Crystal record: In2AgCuS4 (Pm)

In2AgCuS4 was built from Sc2AgCuS4 (Pm; itself made from ScCuS2 by substitution) by replacing Sc by In.

Method
The geometry is from PBEsol (VASP, 500 eV cutoff) under symmetry constraints. Values from the machine-learned potential PET-OMat-S+D3(BJ) follow a separate relaxation.

Computing times, on virtual CPUs of a shared server
Method | k-points | One run
PBEsol (VASP) | 5×7×4 | 3.7 min on 2 CPUs
PET-OMat-S+D3(BJ) | n/a | under 1 s on 1 CPU
One run is the wall time to compute the 8-atom cell from scratch, at fixed geometry with those k-points, plus any analysis of its bands, orbitals and charges, which differs between methods.

The formation energy's elemental references include the S8 molecule. In PBEsol, the valence edge lies off the points of symmetry and was only roughly located, which at times puts the hole mass 10% or more off.

Structure
The crystal is monoclinic, Pm (No. 6), with a = 6.415 Å, b = 3.692 Å, c = 6.874 Å, β = 93.4°. Its sites are S 1a (0.747, 0, 0.884), 1b (0.202, 1/2, 0.669), 1b (0.747, 1/2, 0.335), 1a (0.234, 0, 0.172); In 1b (0.017, 1/2, 0.990), 1a (0.015, 0, 0.471); Cu 1a (0.575, 0, 0.161); Ag 1b (0.577, 1/2, 0.652). Cu has 4 S at 2.19 to 2.43 Å; Ag has 4 S at 2.42 to 2.63 Å.

Stability
At 0 K, PET-OMat-S+D3(BJ) finds a vibration that is very soft or unstable.

Properties
Property | PBEsol | PET-OMat-S+D3(BJ)
Band gap (eV) | 0.32 | n/a
Formation energy (eV/atom) | −0.409 | −0.469
Volume per atom (Å³) | 20.32 | 20.48
Bulk modulus (GPa) | n/a | 58
Harmonic-mean electron mass (m_e) | 0.093 | n/a
Harmonic-mean hole mass (m_e) | 0.94 | n/a

In PBEsol the gap is indirect; the valence edge is mainly S p and Cu d. In GPAW, PBEsol gives a harmonic-mean hole mass of 1.02 m_e.